Computed properties of Ti3Mn5In (Imm2)

Ti3Mn5In was derived from Ti8In (I4/mmm) by replacing 62.5% of the Ti by Mn in an ordered pattern.

Method
Structure relaxed by PBEsol in the program VASP. Also run on that structure: r2SCAN (GPAW). Relaxed separately: the machine-learned potential MACE-MPA-0.

Computing times, on virtual CPUs of a shared Intel Xeon server
Method | k-points | One run
PBEsol (VASP) | 8×8×8 | not given
r2SCAN (GPAW) | 8×8×8 | 10 min on 8 CPUs
MACE-MPA-0 | n/a | under 1 s on 1 CPU
One run is the wall time to compute the 9-atom cell from scratch, at fixed geometry with those k-points, plus any analysis of its bands, orbitals and charges, which differs between methods.

The cell's proportions changed by 39% as it relaxed. The properties listed below are for a state with no moment on Mn. The formation energy's elemental references include antiferromagnetic fcc Mn. The density of states is a broadened average over interpolated bands, and can be 20% or more from the value at the Fermi level itself.

Structure
The crystal is orthorhombic (Imm2). Its primitive cell in JSON:
{"lattice_angstrom": [[-4.5653, 4.3967, 1.4514], [4.5653, -4.3967, 1.4514], [4.5653, 4.3967, -1.4514]], "species": ["Mn", "Mn", "Mn", "Mn", "Mn", "Ti", "Ti", "Ti", "In"], "fractional": [[0.3191, 0.3213, 0.6404], [0.6666, 0.6831, 0.3498], [0.3334, 0.6831, 0.0165], [0.6809, 0.3213, 0.0023], [0.0, 0.3232, 0.3232], [0.0, 0.6822, 0.6822], [0.3257, 0.9934, 0.3191], [0.6743, 0.9934, 0.6676], [0.0, 0.9989, 0.9989]]}

Properties
Formation energy (eV/atom): PBEsol gives −0.090, MACE-MPA-0 gives −0.079
Volume per atom (Å³): PBEsol gives 12.95, MACE-MPA-0 gives 13.70
Bulk modulus (GPa): MACE-MPA-0 gives 98
Density of states within 0.4 eV of E_F (states/eV per atom): PBEsol gives 0.96, r2SCAN gives 0.81

It has no band gap in PBEsol, and the states at the Fermi level are mainly Mn d and Ti d.

Stability
At 0 K, MACE-MPA-0 finds no imaginary vibration in a supercell of 72 atoms.